Relaxed structures: Au5Ag6Ga

One point defect at a time was put into Au5Ag6Ga: Au vacancy (next to 6 Ag and 6 Au); Ag-on-Au antisite (next to 6 Ag, 4 Au and 2 Ga). The perfect cell has 36 atoms. Its lattice was held, and the atoms relaxed.

Au5Ag6Ga (C2/m), relaxed in r2SCAN:
{"group": "C2/m", "cell": {"a": 9.703, "b": 8.758, "c": 4.952, "beta": 100.56}, "sites": [["Ag", "4i", 0.2489, 0, 0.7429], ["Ag", "8j", 0.2493, 0.335, 0.7514], ["Au", "2a", 0, 0, 0], ["Au", "4g", 0, 0.3373, 0], ["Au", "4h", 0, 0.1709, 0.5], ["Ga", "2d", 0, 0.5, 0.5]]}

Au5Ag6Ga (C2/m), relaxed in PBEsol:
{"group": "C2/m", "cell": {"a": 9.574, "b": 8.652, "c": 4.919, "beta": 100.38}, "sites": [["Ag", "4i", 0.2495, 0, 0.7436], ["Ag", "8j", 0.2491, 0.3348, 0.7512], ["Au", "2a", 0, 0, 0], ["Au", "4g", 0, 0.3366, 0], ["Au", "4h", 0, 0.17, 0.5], ["Ga", "2d", 0, 0.5, 0.5]]}

Au5Ag6Ga (C2/m), relaxed in r2SCAN+D3(BJ):
{"group": "C2/m", "cell": {"a": 9.636, "b": 8.69, "c": 4.918, "beta": 100.49}, "sites": [["Ag", "4i", 0.2491, 0, 0.7429], ["Ag", "8j", 0.2491, 0.335, 0.7513], ["Au", "2a", 0, 0, 0], ["Au", "4g", 0, 0.3373, 0], ["Au", "4h", 0, 0.171, 0.5], ["Ga", "2d", 0, 0.5, 0.5]]}

A neutral Au vacancy (next to 6 Ag and 6 Au) in Au5Ag6Ga (C2/m), 36-atom cell, relaxed in r2SCAN:
{"group": "C2/m", "cell": {"a": 15.081, "b": 8.758, "c": 10.052, "beta": 110.83}, "sites": [["Ag", "4i", 0.0013, 0.5, 0.2501], ["Ag", "4i", 0.1642, 0, 0.4138], ["Ag", "4i", 0.1658, 0, 0.9216], ["Ag", "8j", 0.0003, 0.1635, 0.7543], ["Ag", "8j", 0.1663, 0.3347, 0.9184], ["Ag", "8j", 0.1673, 0.3344, 0.4155], ["Au", "4g", 0, 0.3294, 0], ["Au", "4h", 0, 0.3314, 0.5], ["Au", "4i", 0.1678, 0.5, 0.6677], ["Au", "8j", 0.1642, 0.1662, 0.1643], ["Au", "8j", 0.1652, 0.1619, 0.6679], ["Ga", "2c", 0, 0, 0.5], ["Ga", "4i", 0.1637, 0.5, 0.1654]]}

A neutral Au vacancy (next to 6 Ag and 6 Au) in Au5Ag6Ga (C2/m), 36-atom cell, relaxed in PBEsol:
{"group": "C2/m", "cell": {"a": 14.913, "b": 8.652, "c": 9.944, "beta": 110.42}, "sites": [["Ag", "4i", 0.0011, 0.5, 0.2496], ["Ag", "4i", 0.1643, 0, 0.4147], ["Ag", "4i", 0.1653, 0, 0.9211], ["Ag", "8j", 0.0003, 0.1638, 0.7535], ["Ag", "8j", 0.1665, 0.3347, 0.9185], ["Ag", "8j", 0.1672, 0.3342, 0.4155], ["Au", "4g", 0, 0.3294, 0], ["Au", "4h", 0, 0.3318, 0.5], ["Au", "4i", 0.1678, 0.5, 0.6675], ["Au", "8j", 0.1642, 0.166, 0.1646], ["Au", "8j", 0.1657, 0.1626, 0.6684], ["Ga", "2c", 0, 0, 0.5], ["Ga", "4i", 0.1641, 0.5, 0.1654]]}

A neutral Au vacancy (next to 6 Ag and 6 Au) in Au5Ag6Ga (C2/m), 36-atom cell, relaxed in r2SCAN+D3(BJ):
{"group": "C2/m", "cell": {"a": 14.971, "b": 8.69, "c": 9.989, "beta": 110.8}, "sites": [["Ag", "4i", 0.0013, 0.5, 0.2503], ["Ag", "4i", 0.164, 0, 0.4146], ["Ag", "4i", 0.1655, 0, 0.9216], ["Ag", "8j", 0.0005, 0.1632, 0.7545], ["Ag", "8j", 0.1665, 0.335, 0.9187], ["Ag", "8j", 0.1672, 0.3343, 0.4152], ["Au", "4g", 0, 0.3298, 0], ["Au", "4h", 0, 0.3304, 0.5], ["Au", "4i", 0.1678, 0.5, 0.6674], ["Au", "8j", 0.1636, 0.1657, 0.164], ["Au", "8j", 0.1659, 0.1622, 0.6687], ["Ga", "2c", 0, 0, 0.5], ["Ga", "4i", 0.164, 0.5, 0.1656]]}

A neutral Ag-on-Au antisite (next to 6 Ag, 4 Au and 2 Ga) in Au5Ag6Ga (C2/m), 36-atom cell, relaxed in r2SCAN:
36
Lattice="-5.7633 4.3788 4.8626 -5.7633 -4.3788 4.8626 8.7909 0 4.8756" pbc="T T T"
Au -0.466 -1.474 2.455
Ga 4.39 0.017 2.467
Ag 1.725 0.01 3.622
Ag -3.105 -1.454 3.659
Ag -3.124 1.44 3.655
Au 3.946 1.432 4.834
Au 3.927 -1.419 4.893
Au -0.912 0.02 4.867
Au -5.77 1.432 4.9
Ag -0.912 2.916 4.867
Ag -3.551 -2.933 6.07
Ag 1.281 -1.454 6.075
Ag -3.548 0.01 6.112
Ag 6.142 0.007 6.122
Ag 1.301 1.44 6.079
Ag -3.552 2.942 6.081
Au -6.218 -2.855 7.287
Au 3.484 -2.9 7.305
Au -1.357 -1.474 7.279
Ga -6.213 0.017 7.266
Ga 3.484 -0.017 7.305
Au -1.369 1.524 7.309
Au 3.484 2.842 7.305
Ag 0.832 -2.928 8.525
Ag -4.035 -1.437 8.515
Ag -8.873 -0.018 8.475
Ag 0.825 0.007 8.487
Ag -4.036 1.446 8.526
Ag 0.819 2.936 8.528
Au 3.04 -1.419 9.716
Au -1.829 -0.007 9.742
Au -6.675 1.368 9.729
Au 3.033 4.372 9.73
Ag 0.384 -1.443 10.944
Ag 0.372 1.451 10.946
Ag -4.478 -0.018 10.984

A neutral Ag-on-Au antisite (next to 6 Ag, 4 Au and 2 Ga) in Au5Ag6Ga (C2/m), 36-atom cell, relaxed in PBEsol:
36
Lattice="-5.6821 4.3258 4.8286 -5.6821 -4.3258 4.8286 8.6782 0 4.8547" pbc="T T T"
Ga 4.336 0.011 2.445
Ag -3.066 -1.436 3.633
Ag 1.713 0.007 3.604
Ag -3.079 1.426 3.63
Au -0.895 0.011 4.837
Au -5.685 1.418 4.849
Au 3.894 1.418 4.825
Au -5.678 4.323 4.825
Au 3.885 -1.41 4.854
Ag -3.499 -2.896 6.035
Ag 1.275 -1.436 6.041
Ag 1.289 1.426 6.045
Ag -3.499 2.903 6.041
Ag -3.504 0.007 6.07
Ag 6.06 0.005 6.09
Au -6.131 -2.837 7.247
Au -1.335 -1.458 7.243
Ga -6.127 0.011 7.23
Au 3.444 -2.86 7.265
Ga 3.444 -0.013 7.265
Au -1.342 1.489 7.256
Au 3.444 2.835 7.265
Au -6.137 2.868 7.26
Ag -8.743 -0.012 8.421
Ag 0.827 0.005 8.44
Ag 0.823 -2.893 8.475
Ag -3.974 -1.423 8.462
Ag -3.974 1.43 8.468
Ag 0.817 2.898 8.476
Ag -6.577 -1.44 9.666
Au 3.003 -1.41 9.675
Au -1.794 -0.003 9.678
Au -6.577 1.372 9.666
Ag 0.389 -1.428 10.882
Ag -4.412 -0.012 10.911
Ag 0.382 1.433 10.882

A neutral Ag-on-Au antisite (next to 6 Ag, 4 Au and 2 Ga) in Au5Ag6Ga (C2/m), 36-atom cell, relaxed in r2SCAN+D3(BJ):
36
Lattice="-5.721 4.3452 4.8276 -5.721 -4.3452 4.8276 8.7336 0 4.8489" pbc="T T T"
Ga 4.362 0.014 2.448
Ag -3.085 -1.442 3.632
Ag 1.719 0.009 3.598
Ag -3.101 1.429 3.63
Au -0.903 0.016 4.835
Au 3.92 1.42 4.811
Ag -0.903 2.897 4.835
Au 3.905 -1.41 4.86
Au -5.725 1.42 4.859
Ag -3.523 -2.911 6.03
Ag 1.28 -1.442 6.037
Ag 1.295 1.429 6.04
Ag -3.521 2.919 6.039
Ag -3.525 0.009 6.071
Ag 6.101 0.007 6.087
Au -6.172 -2.835 7.239
Au -1.346 -1.466 7.233
Ga -6.168 0.014 7.221
Au 3.464 -2.876 7.259
Ga 3.464 -0.014 7.259
Au -1.354 1.51 7.258
Au 3.464 2.827 7.259
Au -6.181 2.879 7.264
Ag -8.803 -0.016 8.415
Ag 0.827 0.007 8.431
Ag 0.827 -2.907 8.47
Ag -4.005 -1.426 8.458
Ag -4.004 1.435 8.467
Ag 0.818 2.914 8.472
Au 3.023 -1.41 9.658
Au -1.811 -0.006 9.675
Au -6.624 1.363 9.662
Au 3.017 4.34 9.671
Ag 0.389 -1.431 10.874
Ag -4.445 -0.016 10.91
Ag 0.38 1.438 10.876
